Relaxed structures: ScInN2

One point defect at a time was put into ScInN2: Sc vacancy; Sc-on-In antisite. The perfect cell has 32 atoms. Its lattice was held, and the atoms relaxed.

A neutral Sc vacancy in ScInN2 (C2/m), 32-atom cell, spin-polarized, relaxed in PBEsol:
31
Lattice="0.8554 -4.849 5.2775 -4.7118 1.6163 5.2778 -6.4225 -1.6163 -5.2771" pbc="T T T"
N -4.696 -1.609 -2.696
Sc -6.503 -1.655 -1.345
N -5.647 -0.144 -0.089
N -5.566 -3.243 0.005
N -8.355 -1.614 -0.001
N -2.8 -1.632 0.033
Sc -4.658 -4.851 1.32
In -7.456 -3.252 1.338
Sc -10.217 -1.666 1.276
Sc -4.667 -1.57 1.324
In -7.384 0.033 1.34
In -1.92 0.025 1.328
In -1.792 -3.264 1.354
N -3.857 -3.246 2.626
N -0.864 -1.633 2.637
N -6.473 -4.849 2.664
N -9.29 -3.12 2.672
N -6.449 -1.604 2.666
N -3.746 -0.119 2.689
In -8.456 -4.855 3.877
Sc 0.018 -3.254 3.888
Sc -5.607 0.05 3.9
In -2.92 -4.816 4.031
Sc -5.584 -3.225 4.048
In -2.875 -1.68 4.019
In -8.393 -1.575 3.963
N -1.758 -3.217 5.178
N -4.798 -1.477 5.187
N -10.272 -4.83 5.264
N -7.47 -3.236 5.292
N -5.783 -3.224 8.071

A neutral Sc-on-In antisite in ScInN2 (C2/m), 32-atom cell, relaxed in PBEsol:
32
Lattice="0.8554 -4.849 5.2775 -4.7118 1.6163 5.2778 -6.4225 -1.6163 -5.2771" pbc="T T T"
N -4.672 -1.619 -2.678
Sc -6.487 -1.623 -1.314
N -5.573 -3.229 -0.006
N -8.355 -1.623 -0.013
N -2.764 -1.645 0.025
N -0.001 0 0.001
Sc -4.652 -4.844 1.313
In -7.423 -3.233 1.326
Sc -1.866 -3.23 1.308
Sc -10.223 -1.618 1.322
Sc -4.653 -1.618 1.31
In -7.413 0.014 1.33
In -1.851 -0.016 1.338
N -9.369 -3.233 2.604
N -3.798 -3.229 2.555
N -3.827 0 2.608
N -6.453 -4.852 2.681
N -0.886 -1.664 2.651
N -6.454 -1.611 2.676
In -2.842 -4.852 3.943
In -2.875 -1.628 3.947
In -8.418 -4.836 3.965
Sc -5.629 -3.234 3.967
Sc -0.066 -3.23 3.958
In -8.419 -1.615 3.955
Sc -5.628 0.007 3.967
N -4.708 -4.848 5.267
N -7.475 -3.199 5.31
N -1.937 -3.235 5.278
N -4.783 -1.621 5.321
Sc -3.799 -3.234 6.6
N -5.6 -3.189 7.934
